Crystal record: Nd5Mn14B10 (Fmmm)

The starting structure is that of Sr5Rh14B10 (Fmmm), with Sr replaced by Nd, and Rh replaced by Mn.

Method
VASP relaxed the atoms and the lattice in PBE, with PBE PAW potentials (B, Mn_pv, Nd_3), a 520 eV cutoff, Gaussian smearing of 0.1 eV and 6×6×6 k-points along the computed cell's own vectors. The spins are collinear and spin–orbit coupling is left out, so no moment has an orbital part. An atom's moment is the part within a sphere round it, so the atoms' moments needn't add up to the cell's. In a test, such moments on V to Ni lay typically 0.2 to 0.4 μB from measured ordered moments. In a test, a search of spin orders like the one below ended with antiparallel spins for three in four known antiferromagnets, and with parallel ones for seven in eight ferromagnets.

Computing times, on virtual CPUs of a shared server
Method | k-points | Work | Runs | Total CPU time
PBE (VASP) | 6×6×6 | 1 cell of 29 atoms, relaxed | 5 | 25 h
A total includes any relaxation, mostly from another method's geometry, and further runs for band edges, spin states, other properties or references, whose cells and meshes can differ.

The 4f electrons of Nd are frozen in the core, as in Nd³⁺, so no computed moment includes theirs. By Hund's rules the free ion has 3.27 μB, from spin and orbit together, and a crystal's field can lower that. The PBE formation energy is against the pure elements, each relaxed by the same method, and has no fitted corrections. In a test on known compounds, such values lay typically 0.05 eV per atom from measured enthalpies, and over 0.18 in one case of ten. It doesn't show whether the crystal is stable against other compounds.

Results
Property | Method and value
Net spin moment of the 29-atom cell, without the 4f electrons of Nd | PBE gives 23.83 μB
Formation energy | PBE gives −0.225 eV/atom
Volume | PBE gives 12.48 Å³ per atom

In PBE the state given has parallel spins, and no gap or one of under 0.1 eV. Its spins started with sizes of 4 μB on Mn. The crystal was first relaxed from a start with parallel spins, and two other patterns of signs were then tried at that geometry. The first state is the one given. The nearest other had antiparallel spins that don't cancel, with a net moment of 14.55 μB for this cell, and lay 18 meV per atom of Mn above it. An order that wasn't tried may lie lower. The relaxation kept the symmetry of the atoms and their starting spins. Any distortions of under 0.02 Å were then averaged out.

Structure
The crystal is orthorhombic (Fmmm). Its 29-atom cell in JSON:
{"lattice_angstrom": [[5.2918, 0.0, 0.0], [-2.6459, -4.6674, 0.0], [-2.6459, 0.0, -14.6551]], "species": ["B", "B", "B", "B", "B", "B", "B", "B", "B", "B", "Mn", "Mn", "Mn", "Mn", "Mn", "Mn", "Mn", "Mn", "Mn", "Mn", "Mn", "Mn", "Mn", "Mn", "Nd", "Nd", "Nd", "Nd", "Nd"], "fractional": [[0.9591, 0.3261, 0.5922], [0.0409, 0.6739, 0.4078], [0.367, 0.3261, 0.4078], [0.633, 0.6739, 0.5922], [0.0643, 0.3327, 0.796], [0.9357, 0.6673, 0.204], [0.2683, 0.3327, 0.204], [0.7317, 0.6673, 0.796], [0.1653, 0.3306, 0.0], [0.8347, 0.6694, 0.0], [0.25, 0.5, 0.5], [0.75, 0.5, 0.5], [0.3462, 0.5, 0.6924], [0.1538, 0.5, 0.3076], [0.6538, 0.5, 0.3076], [0.8462, 0.5, 0.6924], [0.449, 0.5, 0.898], [0.051, 0.5, 0.102], [0.551, 0.5, 0.102], [0.949, 0.5, 0.898], [0.1516, 0.0, 0.3033], [0.8484, 0.0, 0.6967], [0.0511, 0.0, 0.1022], [0.9489, 0.0, 0.8978], [0.2896, 0.0, 0.5792], [0.7104, 0.0, 0.4208], [0.3965, 0.0, 0.7931], [0.6035, 0.0, 0.2069], [0.5, 0.0, 0.0]]}

Spin moments in μB, without the 4f electrons of Nd, in the same order of atoms:
PBE: −0.12 −0.12 −0.12 −0.12 −0.13 −0.13 −0.13 −0.13 −0.13 −0.13 1.39 1.39 1.85 1.85 1.85 1.85 1.85 1.85 1.85 1.85 1.96 1.96 1.85 1.85 −0.07 −0.07 −0.11 −0.11 −0.10